Relaxed structures: La3Bi2Se

The outermost plane of Bi on both faces of a (10-10) film of La3Bi2Se was replaced by As, Mo or Sb. The film has 18 atoms in its cell. They relaxed, at the in-plane lattice that an earlier step gave it.

A (10-10) film of La3Bi2Se, about 12 Å thick (on the ordered crystal's own axes), relaxed in PBEsol:
18
Lattice="4.5205 0 0 0 11.0105 0 0 0 23.4403" pbc="T T F"
Bi 0 8.718 6.418
La 0 4.301 6.865
La 2.26 10.659 7.654
Se 2.26 5.596 8.001
Bi 0 1.849 8.844
La 0 7.211 9.233
La 2.26 3.795 10.421
Bi 2.26 9.154 10.453
La 0 0 11.72
Se 0 5.505 11.72
Bi 2.26 1.857 12.987
La 2.26 7.216 13.019
La 0 3.799 14.207
Bi 0 9.162 14.596
Se 2.26 5.414 15.439
La 2.26 0.352 15.787
La 0 6.709 16.575
Bi 0 2.293 17.023

A (10-10) film of La3Bi2Se, about 12 Å thick (on the ordered crystal's own axes), with As for the outermost Bi, relaxed in PBEsol:
18
Lattice="4.5205 0 0 0 11.0105 0 0 0 23.6052" pbc="T T F"
La 0 4.066 6.929
As 0 9.068 6.973
La 2.26 10.641 7.732
Se 2.26 5.508 7.994
Bi 0 1.856 9.037
La 0 7.263 9.158
La 2.26 3.817 10.53
Bi 2.26 9.122 10.548
La 0 0 11.803
Se 0 5.505 11.803
Bi 2.26 1.889 13.057
La 2.26 7.194 13.075
La 0 3.748 14.447
Bi 0 9.154 14.568
Se 2.26 5.502 15.611
La 2.26 0.369 15.873
As 0 1.942 16.632
La 0 6.944 16.677

A (10-10) film of La3Bi2Se, about 12 Å thick (on the ordered crystal's own axes), with Mo for the outermost Bi, spin-polarized, relaxed in PBEsol:
18
Lattice="4.5205 0 0 0 11.0105 0 0 0 23.6052" pbc="T T F"
La 0 4.702 6.982
Se 2.26 6.726 7.003
Mo 0 7.791 6.957
La 2.26 10.261 7.879
Bi 0 1.772 8.724
La 0 7.263 9.384
La 2.26 3.84 10.309
Bi 2.26 9.064 10.763
La 0 0 11.803
Se 0 5.505 11.803
Bi 2.26 1.947 12.842
La 2.26 7.171 13.296
La 0 3.747 14.222
Bi 0 9.239 14.881
La 2.26 0.75 15.727
Mo 0 3.22 16.648
Se 2.26 4.284 16.602
La 0 6.309 16.623

A (10-10) film of La3Bi2Se, about 12 Å thick (on the ordered crystal's own axes), with Sb for the outermost Bi, relaxed in PBEsol:
18
Lattice="4.5205 0 0 0 11.0105 0 0 0 23.6052" pbc="T T F"
Sb 0 8.813 6.636
La 0 4.243 6.953
La 2.26 10.636 7.718
Se 2.26 5.576 8.06
Bi 0 1.855 8.953
La 0 7.22 9.274
La 2.26 3.795 10.508
Bi 2.26 9.145 10.539
La 0 0 11.803
Se 0 5.505 11.803
Bi 2.26 1.866 13.066
La 2.26 7.216 13.097
La 0 3.79 14.331
Bi 0 9.156 14.652
Se 2.26 5.434 15.545
La 2.26 0.374 15.888
La 0 6.767 16.652
Sb 0 2.197 16.969
